Relaxed structures: SnGeSb2Te5

Films of SnGeSb2Te5 with (010) faces were cut to different thicknesses. Each has the bulk's composition, and bare surfaces. Indices refer to the conventional cell of the ordered crystal (Cm). The in-plane lattice was held at the bulk's, and all atoms relaxed.

The (010) surface of SnGeSb2Te5 (Cm), 6.1 Å film, relaxed in PBEsol (VASP):
18
Lattice="9.6539 -0.0006 0 -0.0602 9.496 0 0 0 16.0495" pbc="T T F"
Te 2.884 1.081 6.148
Te 4.736 4.767 6.549
Te 6.693 8.394 6.511
Sn 0.097 0.108 6.636
Te 8.614 3.068 6.579
Te 0.798 6.535 6.559
Sb 5.818 1.747 6.735
Sb 3.736 7.636 6.725
Ge 2.108 3.696 6.828
Ge 6.905 8.444 9.221
Sb 8.593 2.888 9.325
Sb 0.961 6.495 9.314
Sn 4.894 4.856 9.414
Te 9.593 0.018 9.501
Te 5.655 1.787 9.49
Te 1.896 3.646 9.539
Te 3.757 7.816 9.471
Te 7.68 5.829 9.902

The (010) surface of SnGeSb2Te5 (Cm), 9.1 Å film, relaxed in PBEsol (VASP):
27
Lattice="9.6539 -0.0006 0 -0.0602 9.496 0 0 0 19.0989" pbc="T T F"
Te 2.898 1.113 6.176
Te 4.62 4.736 6.531
Sn 0.191 0.073 6.6
Sb 6.059 1.713 6.59
Te 8.684 2.978 6.574
Te 0.825 6.578 6.553
Sb 3.653 7.437 6.578
Ge 2.075 3.644 6.743
Te 6.649 8.486 6.708
Te 9.579 0.05 9.549
Te 5.683 1.837 9.549
Sb 8.554 2.971 9.549
Te 1.889 3.669 9.549
Sn 4.828 4.935 9.549
Te 7.631 5.872 9.549
Sb 0.906 6.572 9.549
Te 3.707 7.826 9.549
Ge 6.817 8.599 9.549
Ge 2.075 3.644 12.356
Te 6.649 8.486 12.391
Sn 0.191 0.073 12.499
Sb 6.059 1.713 12.509
Te 8.684 2.978 12.525
Te 0.825 6.578 12.546
Sb 3.653 7.437 12.521
Te 4.62 4.736 12.568
Te 2.898 1.113 12.923

The (010) surface of SnGeSb2Te5 (Cm), 12.2 Å film, relaxed in PBEsol (VASP):
36
Lattice="9.6539 -0.0006 0 -0.0602 9.496 0 0 0 22.1484" pbc="T T F"
Te 2.89 1.132 6.098
Te 4.674 4.777 6.408
Te 8.61 3.04 6.52
Te 0.831 6.568 6.498
Sn 0.134 0.109 6.621
Te 6.716 8.418 6.586
Sb 5.892 1.673 6.692
Sb 3.7 7.517 6.669
Ge 2.094 3.691 6.784
Sb 8.557 2.869 9.336
Sb 0.953 6.485 9.332
Sn 4.883 4.891 9.369
Ge 6.871 8.458 9.373
Te 9.578 0.032 9.529
Te 5.677 1.82 9.514
Te 3.74 7.822 9.482
Te 1.917 3.694 9.553
Te 7.704 5.816 9.919
Te 2.907 1.068 12.23
Te 4.721 4.78 12.62
Te 0.82 6.569 12.635
Te 6.714 8.442 12.596
Te 8.597 3.074 12.666
Sn 0.086 0.143 12.779
Sb 5.81 1.736 12.816
Ge 2.074 3.71 12.775
Sb 3.7 7.618 12.812
Ge 6.891 8.439 15.364
Sb 8.557 2.769 15.479
Sn 4.931 4.857 15.528
Sb 1.035 6.422 15.457
Te 1.919 3.67 15.562
Te 3.753 7.789 15.628
Te 9.531 0.029 15.74
Te 5.688 1.819 15.65
Te 7.686 5.879 16.051
